Relaxed structures from a DFT study of B on In's site in ZnInGaO4 (R3m)

They can include metastable forms and reference structures, such as a clean host or a free molecule. Learned potentials proposed many of the starting structures, and made any amorphous part.

A periodic cell (BGa9In8O36Zn9, charge +2), relaxed in r2SCAN:
63
Lattice="-4.966 -8.6013 0 4.966 -8.6013 0 -1.6553 -4.7785 8.5883" pbc="T T T"
Zn -1.726 -8.557 0.029
Zn -0.012 -5.729 0.01
Zn 0.044 -11.46 0.078
Zn -1.609 -2.849 0.061
O 0.026 -15.188 0.213
O -0.007 -9.508 0.548
O 1.702 -6.703 0.543
O -1.657 -12.401 0.553
O 1.69 -12.429 0.586
O -3.364 -9.563 0.572
O 3.275 -9.491 0.581
O -1.738 -6.615 0.561
O 0.083 -3.829 0.614
Ga 0.006 -15.211 2.057
O -0.033 -17.018 2.436
Ga -1.648 -12.393 2.517
O 0.015 -11.454 2.476
O 3.319 -11.442 2.521
Ga -3.399 -9.474 2.543
Ga -0.045 -9.539 2.519
Ga 3.353 -9.516 2.505
O -1.725 -8.593 2.524
Ga -1.69 -6.671 2.536
Ga 1.702 -6.682 2.512
O 0.022 -5.766 2.497
Ga 0.034 -3.822 2.546
O -1.555 -14.346 2.565
Ga 1.658 -12.433 2.555
O 1.538 -14.38 2.663
O -3.286 -11.378 2.677
O 1.672 -8.621 2.713
O -1.342 -18.169 4.491
O -3.215 -15.234 4.48
O 1.644 -12.469 4.494
O -4.962 -12.446 4.48
O -1.641 -12.439 4.47
O -0.113 -9.566 4.458
O -1.639 -6.682 4.465
O -3.739 -9.365 4.564
B -0.087 -17.829 5.281
In 1.677 -8.626 5.311
In -3.315 -11.442 5.442
In -0.019 -11.467 5.505
In 3.296 -11.508 5.512
In 0.02 -5.747 5.547
In 1.747 -14.367 5.639
In -1.746 -14.252 5.62
In -1.663 -8.566 5.619
O -0.28 -16.417 5.755
O -5.002 -10.258 6.367
O -1.564 -16.287 6.531
O -0.011 -13.473 6.518
O 1.652 -10.464 6.462
O -3.35 -13.3 6.646
O -1.709 -10.527 6.586
O 0.17 -7.656 6.552
O -1.587 -4.72 6.59
O -2.854 -7.413 6.809
Zn -4.894 -10.372 8.335
Zn 1.582 -10.418 8.41
Zn -0.007 -13.38 8.514
Zn -0.004 -7.615 8.499
Zn -1.678 -4.821 8.511

A periodic cell (BGa9In8O36Zn9, charge +4), relaxed in r2SCAN:
63
Lattice="-4.966 -8.6013 0 4.966 -8.6013 0 -1.6553 -4.7785 8.5883" pbc="T T T"
Zn -1.697 -8.556 0.044
Zn -0.019 -5.739 0.02
O 0.038 -15.186 0.236
Zn 0.04 -11.45 0.193
Zn 3.3 -11.44 0.169
O -1.663 -12.406 0.531
O -3.345 -9.57 0.527
O 0.025 -9.486 0.543
O 3.298 -9.511 0.537
O 1.695 -6.696 0.544
O -0.001 -3.81 0.549
O 1.686 -12.467 0.61
O -1.736 -6.626 0.594
Ga 0.014 -15.209 2.082
O 0.006 -17.03 2.428
O 0 -11.448 2.434
Ga -1.656 -12.408 2.503
O 3.333 -11.403 2.531
Ga -3.377 -9.519 2.469
Ga -0.018 -9.532 2.504
Ga 3.389 -9.491 2.499
O -1.72 -8.608 2.546
Ga -1.7 -6.689 2.546
Ga 1.709 -6.69 2.518
O 0.015 -5.775 2.54
Ga 0.013 -3.828 2.536
O -1.558 -14.358 2.595
Ga 1.659 -12.399 2.554
O -3.308 -11.425 2.611
O 1.714 -8.622 2.743
O 1.524 -14.365 2.782
O -0.094 -9.568 4.434
O -1.248 -18.071 4.548
O -3.202 -15.266 4.547
O -4.984 -12.459 4.495
O -1.629 -12.413 4.46
O 1.657 -12.316 4.465
O -3.675 -9.459 4.54
O -1.708 -6.738 4.527
B 0.02 -17.986 5.253
In 1.647 -8.623 5.311
In 1.717 -14.216 5.434
In -3.299 -11.504 5.454
In -0.021 -11.415 5.533
In -1.714 -8.627 5.514
In -1.735 -14.208 5.631
In 3.315 -11.481 5.552
In 0 -5.76 5.579
O 0.021 -16.433 5.836
O -4.937 -10.304 6.381
O 0.032 -13.421 6.474
O 1.69 -10.399 6.469
O 0.003 -7.691 6.538
O -1.175 -16.131 6.598
O 1.289 -16.123 6.577
O -1.736 -10.479 6.581
O -1.665 -4.772 6.571
O -3.353 -13.325 6.653
Zn -4.88 -10.406 8.367
Zn 1.588 -10.426 8.427
Zn 0.017 -13.365 8.494
Zn -0.007 -7.641 8.509
Zn -1.654 -4.787 8.511

A periodic cell (BGa9In8O36Zn9, charge +3, atomic moments summing to 0.9 μB), relaxed in r2SCAN:
63
Lattice="-4.966 -8.6013 0 4.966 -8.6013 0 -1.6553 -4.7785 8.5883" pbc="T T T"
Zn -1.716 -8.554 0.033
Zn -0.012 -5.735 0.024
Zn -1.621 -2.838 0.078
O 0.035 -15.183 0.23
Zn 0.049 -11.45 0.165
O -1.65 -12.411 0.546
O 0.002 -9.494 0.541
O 1.707 -6.7 0.546
O 1.698 -12.441 0.592
O -3.353 -9.561 0.554
O 3.292 -9.503 0.56
O -1.74 -6.621 0.577
O 0.043 -3.812 0.579
Ga 0.007 -15.208 2.076
O -0.019 -17.022 2.438
O 0.012 -11.447 2.45
Ga -1.652 -12.395 2.518
O 3.322 -11.429 2.539
Ga -3.392 -9.492 2.514
Ga -0.031 -9.529 2.52
Ga 3.369 -9.511 2.503
O -1.722 -8.6 2.541
Ga -1.693 -6.678 2.542
Ga 1.704 -6.684 2.518
O 0.019 -5.764 2.501
Ga 0.02 -3.821 2.538
O -1.556 -14.346 2.598
Ga 1.662 -12.419 2.557
O -3.3 -11.399 2.633
O 1.534 -14.372 2.715
O 1.692 -8.619 2.71
O -1.311 -18.14 4.509
O -3.222 -15.249 4.511
O -4.97 -12.452 4.486
O -1.639 -12.407 4.469
O 1.637 -12.411 4.486
O -0.091 -9.565 4.452
O -1.665 -6.704 4.494
O -3.715 -9.411 4.554
B -0.047 -17.891 5.271
In 1.67 -8.621 5.324
In 1.719 -14.309 5.54
In -3.312 -11.456 5.454
In 3.298 -11.509 5.518
In -0.017 -11.441 5.527
In -1.756 -14.21 5.611
In -1.681 -8.598 5.569
In 0.007 -5.751 5.555
O -0.181 -16.436 5.752
O -4.987 -10.275 6.37
O -1.396 -16.233 6.495
O -0.002 -13.464 6.501
O 1.676 -10.438 6.467
O -3.362 -13.303 6.645
O -1.715 -10.507 6.595
O 0.086 -7.669 6.56
O -1.635 -4.762 6.587
O -3.148 -7.503 6.719
Zn -4.886 -10.385 8.347
Zn 1.591 -10.428 8.416
Zn 0.005 -13.375 8.512
Zn 0.009 -7.626 8.525
Zn -1.661 -4.793 8.522

A periodic cell (BGa9In8O36Zn9, charge +2), relaxed in r2SCAN:
63
Lattice="-4.966 -8.6013 0 4.966 -8.6013 0 -1.6553 -4.7785 8.5883" pbc="T T T"
Zn -0.005 -5.739 0.025
Zn 1.628 -2.89 0.025
Zn 1.605 -14.338 0.056
Zn -0.051 -11.441 0.094
O 3.263 -9.679 0.239
O -0.012 -15.353 0.556
O -1.728 -12.519 0.618
O 1.643 -12.445 0.602
O -3.274 -9.565 0.555
O 0.023 -9.469 0.638
O -1.702 -6.687 0.561
O 1.693 -6.733 0.563
O -0.098 -3.781 0.582
Ga 3.276 -9.639 2.085
O -0.102 -17.35 2.417
Ga 1.608 -12.457 2.55
O -0.024 -11.467 2.473
Ga -3.328 -9.56 2.498
Ga -1.661 -6.706 2.534
Ga 1.683 -6.735 2.548
O 0.016 -5.742 2.461
Ga -0.033 -3.812 2.536
Ga -0.015 -15.443 2.553
O 1.587 -14.404 2.588
Ga -1.666 -12.469 2.554
O -3.326 -11.452 2.603
Ga 0.044 -9.551 2.568
O 1.798 -8.678 2.624
O -1.658 -8.633 2.64
O -1.589 -14.416 2.693
O 3.258 -11.38 2.727
O -3.368 -15.336 4.488
O 1.596 -12.481 4.474
O -4.99 -12.406 4.488
O -1.652 -12.431 4.483
O 0.11 -9.56 4.514
O -3.457 -9.35 4.512
O -1.642 -6.666 4.486
O 0.095 -15.803 4.572
B 0.603 -17.009 5.288
In -1.586 -8.61 5.45
In -1.706 -14.379 5.531
In 1.636 -14.398 5.51
In 3.266 -11.588 5.475
In -0.006 -11.48 5.545
In -3.298 -11.427 5.46
In 0.006 -5.735 5.586
O -0.555 -17.844 5.754
In 1.632 -8.517 5.754
O -3.485 -7.868 6.382
O -0.015 -13.441 6.501
O 1.761 -10.516 6.53
O -5.035 -10.435 6.528
O -3.372 -13.258 6.586
O -1.666 -10.489 6.591
O -1.695 -4.815 6.582
O -0.128 -7.636 6.662
O -2.06 -15.942 6.836
Zn -3.401 -7.814 8.347
Zn -0.068 -13.373 8.443
Zn -3.284 -13.386 8.531
Zn 1.684 -10.556 8.545
Zn -1.606 -4.819 8.517

A periodic cell (BGa9In8O36Zn9, charge +4), relaxed in r2SCAN:
63
Lattice="-4.966 -8.6013 0 4.966 -8.6013 0 -1.6553 -4.7785 8.5883" pbc="T T T"
Zn 0.002 -5.725 0.013
Zn 1.596 -2.873 0.032
Zn 1.632 -14.358 0.234
Zn -0.049 -11.481 0.174
O 3.259 -9.671 0.258
O -0.021 -15.347 0.528
O 1.668 -6.728 0.55
O -1.733 -12.502 0.564
O 1.687 -12.447 0.606
O -3.3 -9.554 0.558
O -0.022 -9.535 0.558
O -1.652 -6.702 0.573
O -0.087 -3.793 0.607
Ga 3.259 -9.634 2.102
O -0.137 -17.321 2.444
O -0.024 -11.485 2.394
Ga -0.023 -15.422 2.519
O 1.606 -14.409 2.529
Ga -1.679 -12.471 2.528
Ga 1.628 -12.456 2.55
Ga 0.001 -9.568 2.542
Ga -3.367 -9.541 2.493
Ga 1.686 -6.745 2.539
O -3.319 -11.432 2.635
O 1.735 -8.686 2.578
O -1.679 -8.64 2.642
Ga -1.638 -6.709 2.558
O 0.041 -5.73 2.567
Ga -0.016 -3.799 2.554
O -1.607 -14.412 2.657
O 3.269 -11.368 2.787
O -3.277 -15.398 4.539
O 1.553 -12.503 4.461
O -4.958 -12.357 4.548
O -1.634 -12.448 4.457
O 0.049 -9.602 4.488
O -3.552 -9.309 4.538
O -1.639 -6.669 4.504
O 0.128 -15.707 4.563
B 0.67 -16.865 5.278
In 3.218 -11.612 5.438
In -3.265 -11.456 5.447
In -1.635 -14.409 5.487
In -1.603 -8.611 5.452
In 1.664 -14.364 5.563
In -0.038 -11.496 5.562
In 0.027 -5.742 5.572
In 1.563 -8.58 5.695
O -0.621 -17.66 5.782
O -3.471 -7.81 6.394
O -0.305 -18.798 6.49
O -0.034 -13.46 6.522
O 1.736 -10.522 6.5
O -3.29 -13.363 6.568
O -1.723 -10.488 6.569
O -1.664 -4.799 6.574
O -0.076 -7.648 6.656
O -1.663 -16.363 6.769
Zn -3.372 -7.795 8.374
Zn -3.323 -13.372 8.532
Zn -0.078 -13.377 8.473
Zn 1.664 -10.563 8.532
Zn -1.629 -4.817 8.512

A periodic cell (BGa25In24O100Zn25), relaxed in r2SCAN:
175
Lattice="-8.2766 -4.7785 8.5883 0 9.557 8.5883 -8.2766 4.7785 -8.5883" pbc="T T T"
Zn -8.276 4.779 -8.565
Ga -9.93 3.824 -6.058
Ga -6.623 3.824 -6.058
O -8.276 4.779 -6.144
Ga -8.276 6.688 -6.058
O -10.053 3.753 -4.192
O -6.501 3.754 -4.191
O -8.276 6.83 -4.191
In -9.93 1.992 -3.095
In -6.621 1.991 -3.099
In -11.518 4.739 -3.097
In -5.033 4.739 -3.1
In -9.863 7.607 -3.097
In -6.69 7.605 -3.095
In -13.237 1.914 -3.042
In -3.314 1.914 -3.043
In -8.276 10.507 -3.042
O -11.573 2.875 -1.974
O -4.979 2.875 -1.977
B -8.278 4.78 -2.034
O -8.276 8.585 -1.974
O -8.277 3.36 -1.948
O -9.506 5.489 -1.948
O -7.048 5.49 -1.947
Zn -9.928 0.011 -0.009
Zn -6.623 0.012 -0.01
Zn -3.317 0.002 -0.004
Zn -11.584 2.87 -0.017
Zn -4.969 2.869 -0.021
Zn -1.659 2.872 -0.004
Zn -13.231 5.732 -0.01
Zn -3.322 5.731 -0.01
Zn -11.579 8.593 -0.01
Zn -8.277 8.598 -0.017
Zn -4.974 8.594 -0.009
Zn -8.276 2.882 0.06
Zn -9.919 5.727 0.059
Zn -6.633 5.727 0.06
O -13.226 1.921 0.53
O -3.328 1.922 0.532
O -8.276 10.494 0.53
O -9.919 1.931 0.559
O -6.631 1.931 0.561
O -11.564 4.78 0.56
O -8.277 4.779 0.643
O -4.988 4.778 0.561
O -9.922 7.625 0.561
O -6.631 7.626 0.559
Ga -11.584 -0.953 2.523
Ga -8.275 -0.952 2.532
Ga -4.967 -0.954 2.524
O -13.217 0.022 2.468
O -9.928 0.009 2.502
O -6.623 0.009 2.504
O -3.334 0.023 2.466
Ga -13.245 1.91 2.509
Ga -9.935 1.909 2.545
Ga -6.616 1.909 2.546
Ga -3.307 1.91 2.511
O -14.866 2.877 2.465
O -11.593 2.863 2.529
O -8.275 2.86 2.546
O -4.958 2.863 2.539
O -1.686 2.877 2.467
Ga -14.894 4.779 2.524
Ga -11.59 4.775 2.546
Ga -4.961 4.775 2.546
Ga -1.657 4.779 2.524
O -13.231 5.732 2.505
O -6.614 5.737 2.547
O -3.319 5.731 2.505
Ga -13.238 7.643 2.534
Ga -9.93 7.65 2.546
Ga -3.313 7.643 2.533
Ga -6.621 7.65 2.545
O -11.579 8.594 2.505
O -8.276 8.609 2.528
O -4.971 8.594 2.502
Ga -11.585 10.51 2.524
Ga -8.276 10.516 2.509
Ga -4.966 10.51 2.523
O -9.924 11.437 2.465
O -6.628 11.436 2.468
Ga -8.275 4.778 2.587
O -9.937 5.737 2.551
O -11.575 -0.959 4.47
O -4.976 -0.959 4.47
O -8.276 -0.949 4.483
O -13.296 1.881 4.506
O -9.95 1.91 4.501
O -6.605 1.91 4.503
O -3.255 1.88 4.509
O -14.895 4.789 4.471
O -11.597 4.764 4.502
O -8.276 4.779 4.518
O -4.956 4.766 4.503
O -1.657 4.79 4.47
O -13.237 7.643 4.483
O -3.316 7.643 4.483
O -9.924 7.663 4.502
O -6.629 7.662 4.501
O -11.594 10.506 4.471
O -4.957 10.505 4.47
O -8.277 10.575 4.506
In -8.276 -2.867 5.559
In -9.949 -0.004 5.56
In -6.603 -0.004 5.56
In -11.618 2.849 5.57
In -4.935 2.85 5.568
In -8.277 2.86 5.577
In -13.255 5.721 5.559
In -9.939 5.739 5.575
In -6.615 5.739 5.577
In -3.297 5.721 5.56
In -14.897 8.601 5.558
In -11.582 8.62 5.559
In -8.276 8.638 5.57
In -4.97 8.619 5.559
In -1.655 8.601 5.559
O -9.937 -1.911 6.612
O -6.614 -1.91 6.612
O -11.675 0.926 6.605
O -8.276 0.947 6.616
O -4.878 0.928 6.606
O -13.312 3.761 6.606
O -9.95 3.813 6.623
O -6.603 3.813 6.624
O -3.242 3.762 6.606
O -14.899 6.685 6.612
O -11.595 6.695 6.615
O -8.277 6.711 6.623
O -4.959 6.695 6.616
O -1.652 6.684 6.612
O -13.238 9.562 6.611
O -9.913 9.649 6.606
O -6.639 9.649 6.606
O -3.313 9.562 6.612
Zn -6.617 -1.906 8.584
Zn -8.276 0.959 8.588
Zn -9.935 3.82 8.595
Zn -6.616 3.82 8.595
Zn -14.895 6.685 8.583
Zn -11.584 6.689 8.587
Zn -8.275 6.695 8.595
Zn -4.968 6.689 8.588
Zn -1.657 6.685 8.584
Zn -13.236 9.558 8.583
O -8.277 -2.847 9.138
O -9.94 0.016 9.134
O -6.611 0.016 9.134
O -11.595 2.862 9.143
O -8.275 2.871 9.147
O -4.956 2.862 9.145
O -13.233 5.719 9.134
O -9.928 5.733 9.147
O -6.624 5.732 9.147
O -3.319 5.718 9.134
O -14.88 8.592 9.14
O -11.569 8.602 9.134
O -8.275 8.612 9.143
O -4.984 8.601 9.134
O -1.672 8.592 9.138
O -8.275 0.953 11.086
Ga -8.275 2.866 11.118
O -9.934 3.82 11.093
O -6.616 3.82 11.094
Ga -9.932 5.735 11.118
Ga -6.619 5.735 11.118
O -11.587 6.69 11.085
O -8.275 6.694 11.093
O -4.963 6.69 11.086
O -8.276 2.87 13.067
O -9.928 5.733 13.067
O -6.623 5.733 13.067
O -8.276 4.779 15.212

A periodic cell (BGa25In24O100Zn25, charge +2), relaxed in r2SCAN:
175
Lattice="-8.2766 -4.7785 8.5883 0 9.557 8.5883 -8.2766 4.7785 -8.5883" pbc="T T T"
Ga -9.947 3.773 -6.449
Ga -6.628 3.825 -6.056
O -8.355 4.632 -6.084
Ga -8.259 6.534 -6.009
O -6.693 4.06 -4.03
O -8.13 6.186 -3.964
B -7.616 4.982 -3.243
In -6.578 1.944 -3.103
In -3.276 1.886 -3.067
In -8.273 10.465 -3.079
In -13.237 1.903 -3.04
In -4.867 4.757 -3
In -9.957 7.59 -2.972
In -6.611 7.593 -3.03
In -9.941 1.798 -2.94
O -8.767 4.122 -2.818
In -11.658 4.86 -2.827
O -6.757 5.526 -2.116
O -4.949 2.841 -1.987
O -11.491 2.883 -2.005
O -8.274 2.946 -2.01
O -8.26 8.533 -1.996
O -10.307 5.969 -1.779
Zn -6.676 5.685 -0.062
Zn -14.904 2.814 -0.006
Zn -4.948 2.837 0.014
Zn -11.587 2.85 0.034
Zn -3.289 5.68 0.043
Zn -11.587 8.591 0.005
Zn -8.274 8.606 -0.001
Zn -4.964 8.569 0.019
Zn -8.282 2.911 0.108
Zn -13.271 5.717 0.064
Zn -9.97 5.768 0.077
O -9.923 1.898 0.535
O -6.632 1.906 0.54
O -5.003 4.766 0.524
O -6.644 7.599 0.529
O -13.245 1.886 0.587
O -3.274 1.856 0.616
O -11.622 4.738 0.599
O -8.308 4.802 0.579
O -9.919 7.708 0.621
O -8.285 10.544 0.613
Ga -11.573 -0.978 2.526
Ga -8.244 -0.969 2.529
O -9.912 -0.013 2.486
O -6.575 -0.008 2.537
Ga -9.925 1.897 2.544
Ga -6.609 1.905 2.541
O -11.585 2.834 2.531
O -4.94 2.84 2.477
O -8.273 2.865 2.481
Ga -14.915 4.715 2.549
Ga -4.975 4.757 2.521
O -13.269 5.706 2.532
O -9.951 5.746 2.515
O -6.624 5.727 2.52
O -3.297 5.676 2.503
Ga -13.243 7.629 2.548
Ga -6.625 7.633 2.521
Ga -3.306 7.607 2.519
O -4.971 8.581 2.491
Ga -4.96 10.498 2.528
Ga -4.919 -0.963 2.584
O -13.248 -0.036 2.554
Ga -13.237 1.878 2.566
Ga -3.277 1.864 2.585
O -14.938 2.77 2.633
Ga -1.638 4.694 2.558
Ga -11.601 4.762 2.558
Ga -8.288 4.79 2.557
Ga -9.928 7.67 2.567
O -11.595 8.614 2.57
O -8.255 8.642 2.563
Ga -11.581 10.516 2.569
Ga -8.277 10.546 2.575
O -3.177 -0.087 2.665
O -1.571 2.752 2.666
O -6.619 11.504 2.66
O -9.93 11.567 2.685
O -11.55 -0.976 4.478
O -8.261 -0.97 4.477
O -4.908 -0.929 4.546
O -13.211 1.879 4.53
O -9.916 1.889 4.492
O -6.629 1.917 4.487
O -3.361 1.882 4.509
O -14.896 4.709 4.493
O -1.656 4.685 4.498
O -11.587 4.756 4.502
O -8.288 4.766 4.494
O -4.989 4.761 4.473
O -13.239 7.605 4.499
O -9.917 7.645 4.512
O -6.621 7.637 4.489
O -3.32 7.616 4.458
O -11.562 10.501 4.526
O -4.954 10.507 4.469
O -8.298 10.56 4.549
In -8.26 -2.89 5.522
In -3.33 5.713 5.521
In -14.89 8.571 5.524
In -4.973 8.584 5.534
In -1.648 8.569 5.509
In -9.901 -0.02 5.571
In -6.643 -0.005 5.561
In -11.563 2.853 5.583
In -8.274 2.856 5.584
In -4.991 2.88 5.6
In -13.248 5.69 5.571
In -9.93 5.721 5.58
In -6.622 5.726 5.566
In -11.595 8.552 5.577
In -8.25 8.574 5.584
O -1.645 6.645 6.545
O -9.912 -1.951 6.618
O -6.609 -1.939 6.617
O -8.287 0.934 6.645
O -13.256 3.768 6.637
O -9.929 3.809 6.637
O -6.642 3.831 6.642
O -3.355 3.876 6.634
O -14.915 6.654 6.603
O -11.601 6.652 6.638
O -8.269 6.674 6.635
O -4.96 6.701 6.628
O -13.238 9.549 6.615
O -3.308 9.539 6.555
O -6.614 9.604 6.608
O -11.551 0.931 6.655
O -5.096 0.978 6.687
O -9.92 9.493 6.665
Zn -1.655 6.587 8.468
Zn -16.489 9.535 8.49
Zn -3.357 9.577 8.481
Zn -9.891 -1.989 8.577
Zn -8.279 0.897 8.613
Zn -9.92 3.786 8.604
Zn -6.614 3.802 8.609
Zn -14.901 6.681 8.552
Zn -11.587 6.656 8.605
Zn -8.254 6.662 8.6
Zn -4.938 6.692 8.594
Zn -13.227 9.536 8.58
Zn -9.909 9.514 8.64
Zn -6.589 9.544 8.584
O -1.665 8.558 8.89
O -9.92 5.709 9.147
O -8.258 -2.955 9.189
O -9.924 -0.108 9.192
O -6.637 -0.085 9.194
O -11.583 2.826 9.151
O -8.264 2.814 9.156
O -4.95 2.857 9.18
O -13.28 5.724 9.168
O -6.581 5.726 9.164
O -3.27 5.751 9.204
O -14.89 8.578 9.159
O -11.591 8.58 9.158
O -8.23 8.584 9.156
O -4.912 8.615 9.198
O -8.284 0.909 11.13
Ga -8.271 2.832 11.112
O -9.928 3.792 11.09
O -6.621 3.807 11.111
Ga -9.919 5.707 11.107
Ga -6.609 5.722 11.12
O -11.578 6.668 11.094
O -8.264 6.675 11.099
O -4.948 6.695 11.153
O -9.914 5.71 13.05
O -8.268 2.828 13.054
O -6.597 5.719 13.066
O -8.263 4.751 15.147

A periodic cell (BGa25In24O100Zn25, charge +3, atomic moments summing to 0.9 μB), relaxed in r2SCAN:
175
Lattice="-8.2766 -4.7785 8.5883 0 9.557 8.5883 -8.2766 4.7785 -8.5883" pbc="T T T"
Ga -8.292 6.732 -6.467
Ga -9.88 3.844 -6.09
Ga -6.733 3.881 -6.058
O -8.318 4.933 -6.069
O -9.613 3.796 -4.028
O -7.056 3.918 -3.975
B -8.35 4.041 -3.256
In -13.258 1.904 -3.101
In -3.33 1.928 -3.113
In -11.554 4.734 -3.146
In -8.271 10.546 -3.067
In -9.971 1.83 -3.034
In -6.633 1.884 -3.043
In -5.012 4.791 -3.047
In -10.028 7.773 -2.983
In -6.511 7.722 -2.927
O -8.464 5.51 -2.817
O -8.332 3.06 -2.134
O -9.696 5.753 -2.075
O -8.283 8.516 -2.058
O -11.573 2.892 -2.029
O -5.014 2.892 -2.023
O -6.455 5.874 -1.851
Zn -8.273 2.911 -0.065
Zn -9.966 0.009 0.019
Zn -6.618 0.012 0.011
Zn -11.616 2.861 -0.022
Zn -4.938 2.855 -0.022
Zn -8.273 8.611 0.003
Zn -9.889 5.718 0.116
Zn -6.58 5.744 0.096
O -9.923 1.956 0.501
O -6.622 1.953 0.51
O -11.569 4.779 0.513
O -8.241 4.779 0.55
O -9.926 7.643 0.499
O -13.299 1.913 0.588
O -3.254 1.901 0.599
O -4.93 4.749 0.565
O -6.619 7.676 0.551
O -8.276 10.527 0.551
O -9.925 5.733 2.45
Ga -11.643 -0.93 2.52
Ga -8.294 -0.932 2.495
Ga -4.954 -0.948 2.508
O -9.972 0.024 2.473
O -6.612 0.018 2.469
Ga -9.941 1.932 2.498
Ga -6.612 1.922 2.504
O -4.917 2.835 2.53
O -11.627 2.855 2.488
O -8.272 2.867 2.497
Ga -14.905 4.763 2.534
Ga -11.591 4.771 2.526
Ga -8.259 4.773 2.542
Ga -4.942 4.765 2.54
Ga -1.642 4.779 2.534
O -13.246 5.712 2.501
O -6.599 5.739 2.473
O -3.294 5.729 2.518
Ga -13.247 7.639 2.503
Ga -9.932 7.651 2.528
Ga -6.618 7.662 2.534
Ga -3.313 7.653 2.519
O -11.581 8.602 2.453
O -8.286 8.615 2.49
O -4.97 8.63 2.493
Ga -11.589 10.523 2.502
Ga -8.285 10.525 2.532
Ga -4.997 10.551 2.515
O -9.927 11.511 2.544
O -13.362 -0.01 2.639
Ga -13.299 1.908 2.553
Ga -3.255 1.898 2.557
O -6.664 11.552 2.595
O -3.236 -0.019 2.679
O -15.025 2.81 2.667
O -1.545 2.823 2.693
O -4.957 -0.954 4.446
O -8.288 -0.916 4.434
O -13.238 7.651 4.448
O -11.597 10.5 4.45
O -11.648 -0.913 4.46
O -13.278 1.942 4.507
O -9.938 1.935 4.458
O -6.61 1.922 4.468
O -3.236 1.913 4.544
O -14.889 4.766 4.496
O -11.574 4.784 4.47
O -8.272 4.792 4.472
O -4.963 4.772 4.486
O -1.664 4.806 4.489
O -9.944 7.643 4.47
O -6.625 7.649 4.475
O -3.334 7.661 4.464
O -8.293 10.492 4.503
O -5.002 10.532 4.462
In -8.293 -2.844 5.464
In -9.946 0.03 5.509
In -6.617 0.019 5.514
In -8.274 2.87 5.546
In -13.22 5.768 5.542
In -14.905 8.613 5.483
In -11.6 8.593 5.55
In -4.979 8.617 5.546
In -1.668 8.618 5.481
In -11.559 2.881 5.568
In -4.992 2.868 5.576
In -9.929 5.739 5.566
In -6.624 5.738 5.565
In -3.34 5.782 5.558
In -8.284 8.578 5.565
O -9.966 -1.891 6.516
O -6.617 -1.899 6.522
O -8.27 0.945 6.605
O -4.893 0.93 6.584
O -11.604 0.961 6.607
O -9.916 3.831 6.613
O -6.63 3.825 6.615
O -3.359 3.865 6.647
O -14.907 6.707 6.585
O -11.59 6.71 6.621
O -8.279 6.689 6.618
O -4.978 6.722 6.62
O -1.647 6.706 6.589
O -9.949 9.541 6.631
O -13.266 9.575 6.582
O -6.635 9.574 6.622
O -3.313 9.591 6.573
O -13.175 3.891 6.655
Zn -10.001 -1.868 8.434
Zn -6.57 -1.877 8.444
Zn -14.92 6.733 8.546
Zn -13.308 9.566 8.54
Zn -3.29 9.567 8.518
Zn -8.273 0.937 8.574
Zn -4.967 0.949 8.56
Zn -11.57 0.959 8.579
Zn -9.933 3.83 8.581
Zn -6.639 3.829 8.585
Zn -3.339 3.841 8.627
Zn -13.218 3.862 8.631
Zn -11.619 6.725 8.59
Zn -8.296 6.705 8.586
Zn -4.968 6.718 8.587
Zn -1.654 6.702 8.552
O -8.289 -2.834 8.875
O -8.287 2.846 9.13
O -4.983 2.848 9.129
O -11.586 2.86 9.147
O -9.967 5.752 9.124
O -6.625 5.752 9.12
O -3.296 5.766 9.137
O -8.29 8.627 9.129
O -1.645 8.625 9.137
O -9.929 -0.051 9.17
O -6.611 -0.049 9.161
O -13.294 5.787 9.158
O -14.967 8.639 9.152
O -11.668 8.654 9.158
O -4.916 8.651 9.156
O -8.269 0.945 11.09
Ga -8.28 2.873 11.084
O -9.936 3.833 11.082
O -6.62 3.826 11.067
Ga -6.632 5.745 11.075
Ga -9.953 5.752 11.077
O -11.614 6.719 11.091
O -8.289 6.709 11.068
O -4.964 6.701 11.071
O -8.283 2.865 13.025
O -6.631 5.743 13.016
O -9.955 5.752 13.018
O -8.291 4.792 15.1
Zn -8.304 4.742 17.021

A periodic cell (BGa9In8O36Zn9), relaxed in r2SCAN:
63
Lattice="-4.966 -8.6013 0 4.966 -8.6013 0 -1.6553 -4.7785 8.5883" pbc="T T T"
Zn 0.062 -11.496 0.023
Zn 3.245 -11.515 0.042
Zn -4.963 -8.623 0.024
Zn -1.65 -8.581 0.019
Zn -0.008 -5.744 0.007
Zn 1.658 -2.888 0.002
O -1.609 -12.439 0.543
O 0.021 -9.576 0.515
O 3.294 -9.594 0.542
O -0.03 -3.825 0.516
O -0.018 -15.299 0.596
O 1.64 -12.521 0.624
O -3.291 -9.571 0.557
O -1.674 -6.661 0.609
O 1.693 -6.647 0.572
O -3.309 -11.518 2.431
O 0.004 -17.235 2.473
Ga 0 -15.372 2.535
Ga -1.634 -12.416 2.521
O 0.013 -11.457 2.497
O 3.314 -11.51 2.471
Ga -3.289 -9.582 2.549
Ga 3.301 -9.58 2.548
Ga 0.014 -9.546 2.507
O -1.623 -8.585 2.463
O 1.649 -8.568 2.453
Ga 1.676 -6.681 2.54
O 0.009 -5.758 2.527
Ga -0.001 -3.843 2.521
Ga 1.649 -12.445 2.56
Ga -1.662 -6.696 2.556
O -1.593 -14.352 2.667
O 1.6 -14.386 2.713
O -3.166 -9.609 4.413
O 3.189 -9.599 4.413
O 0.014 -9.533 4.449
O -3.281 -15.286 4.527
O -4.955 -12.46 4.459
O 1.664 -12.36 4.49
O -1.65 -12.345 4.47
O -1.657 -6.7 4.539
O -0.007 -15.473 4.729
In -1.695 -14.201 5.497
In 1.707 -14.225 5.505
In 3.374 -11.373 5.542
In -1.68 -8.622 5.495
In 1.706 -8.608 5.483
In -3.362 -11.37 5.556
In 0.004 -11.401 5.562
In 0.011 -5.714 5.616
B -0.008 -16.185 5.974
O -1.255 -16.242 6.594
O 1.237 -16.246 6.597
O -3.287 -13.363 6.632
O 0.006 -13.342 6.579
O -1.649 -10.464 6.636
O 1.664 -10.456 6.611
O 0.016 -7.667 6.604
O -1.667 -4.777 6.633
O -4.968 -10.669 6.663
Zn -3.28 -19.112 8.548
Zn -4.989 -10.561 8.535
Zn 0.018 -13.355 8.577
